Relaxed structures: Ge4SSe3

Sheets with different numbers of (001) layers were taken from layered Ge4SSe3, stacked as in the bulk. Indices refer to the conventional cell of the ordered crystal (Cmc21). Each sheet stands free in vacuum, and its atoms and in-plane lattice relaxed.

Ge4SSe3 (Cmc21), relaxed in rev-vdW-DF2 (VASP):
{"group": "Cmc2_1", "cell": {"a": 7.694, "b": 8.709, "c": 10.943}, "sites": [["Ge", "4a", 0, 0.1779, 0.8783], ["Ge", "4a", 0, 0.3254, 0.3692], ["Ge", "8b", 0.2417, 0.4363, 0.623], ["S", "4a", 0, 0.3779, 0.1497], ["Se", "4a", 0, 0.1312, 0.6468], ["Se", "8b", 0.2484, 0.1238, 0.355]]}

Ge4SSe3 (Cmc21), relaxed in r2SCAN+rVV10 (VASP):
{"group": "Cmc2_1", "cell": {"a": 7.514, "b": 8.999, "c": 10.908}, "sites": [["Ge", "4a", 0, 0.1805, 0.8768], ["Ge", "4a", 0, 0.3238, 0.3696], ["Ge", "8b", 0.2425, 0.4372, 0.6239], ["S", "4a", 0, 0.3857, 0.153], ["Se", "4a", 0, 0.1231, 0.6486], ["Se", "8b", 0.2485, 0.1313, 0.352]]}

A sheet of Ge4SSe3 (Cmc21), 1 layer, relaxed in rev-vdW-DF2 (VASP):
8
Lattice="5.7851 0.1348 0 -0.6666 5.7482 0 0 0 15.7702" pbc="T T F"
Se 4.915 0.892 6.585
Ge 1.775 1.142 6.625
Ge 4.233 3.967 6.625
S 1.754 3.642 6.746
Se 2.04 0.792 9.124
Ge 4.67 1.105 9.087
Se 4.616 3.753 9.124
Ge 1.444 3.911 9.114

A sheet of Ge4SSe3 (Cmc21), 1 layer, relaxed in r2SCAN+rVV10 (VASP) (doubtful: it relaxed to a cell whose proportions differ from the given one's by over 8%):
8
Lattice="5.9046 -0.2048 0 -1.0195 5.8195 0 0 0 15.7702" pbc="T T F"
Ge 1.681 1.086 6.574
Ge 4.042 3.799 6.574
Se 5.035 0.552 6.696
S 1.634 3.511 6.831
Se 2.101 0.623 9.022
Se 4.558 3.448 9.022
Ge 4.637 0.898 9.156
Ge 1.19 3.897 9.152

A sheet of Ge4SSe3 (Cmc21), 2 layers, relaxed in rev-vdW-DF2 (VASP):
16
Lattice="5.8071 0.0693 0 -0.7346 5.7609 0 0 0 21.241" pbc="T T F"
Ge 1.77 1.121 6.555
Ge 4.207 3.923 6.555
Se 4.965 0.802 6.696
S 1.754 3.596 6.792
Se 2.074 0.742 9.054
Se 4.625 3.674 9.054
Ge 4.669 1.059 9.223
Ge 1.409 3.896 9.184
Ge 0.865 1.896 12.006
Ge 3.315 4.711 12.006
S 3.327 2.227 12.216
Se 0.115 5.021 12.164
Se 0.44 2.159 14.528
Se 2.996 5.096 14.528
Ge 3.651 1.945 14.592
Ge 0.399 4.774 14.669

A sheet of Ge4SSe3 (Cmc21), 2 layers, relaxed in r2SCAN+rVV10 (VASP):
16
Lattice="5.8798 -0.1576 0 -0.9693 5.8015 0 0 0 21.241" pbc="T T F"
Ge 1.72 1.072 6.558
Ge 4.086 3.792 6.558
Se 5.058 0.557 6.751
S 1.687 3.49 6.856
Se 2.129 0.618 9.014
Se 4.593 3.45 9.014
Ge 4.657 0.906 9.237
Ge 1.247 3.873 9.206
Ge 0.821 1.836 11.985
Ge 3.206 4.577 11.985
Se -0.134 5.075 12.207
S 3.228 2.15 12.258
Se 0.305 2.194 14.46
Se 2.78 5.039 14.46
Ge 3.647 1.785 14.595
Ge 0.254 4.738 14.674
